Relaxed structures: Ta2NbVO10

In Ta2NbVO10, every Nb atom was replaced by P or Sb. Each began in the structure of Ta2NbVO10, and the atoms and the lattice relaxed within its symmetry.

Ta2NbVO10 (Pm), unstable to distortion according to a learned potential, relaxed in LDA (VASP):
{"group": "Pm", "cell": {"a": 6.073, "b": 3.721, "c": 7.108, "beta": 93.06}, "sites": [["Nb", "1a", 0.5211, 0, 0.0235], ["O", "1a", 0.0967, 0, 0.4988], ["O", "1a", 0.2938, 0, 0.1931], ["O", "1a", 0.3431, 0, 0.7796], ["O", "1a", 0.6847, 0, 0.3068], ["O", "1a", 0.7112, 0, 0.6562], ["O", "1a", 0.8624, 0, 0.0105], ["O", "1b", 0.0411, 0.5, 0.8113], ["O", "1b", 0.4222, 0.5, 0.4595], ["O", "1b", 0.56, 0.5, 0.9877], ["O", "1b", 0.9847, 0.5, 0.2551], ["Ta", "1a", 0.0006, 0, 0.7612], ["Ta", "1a", 0.4377, 0, 0.5019], ["V", "1a", 0.9665, 0, 0.255]]}
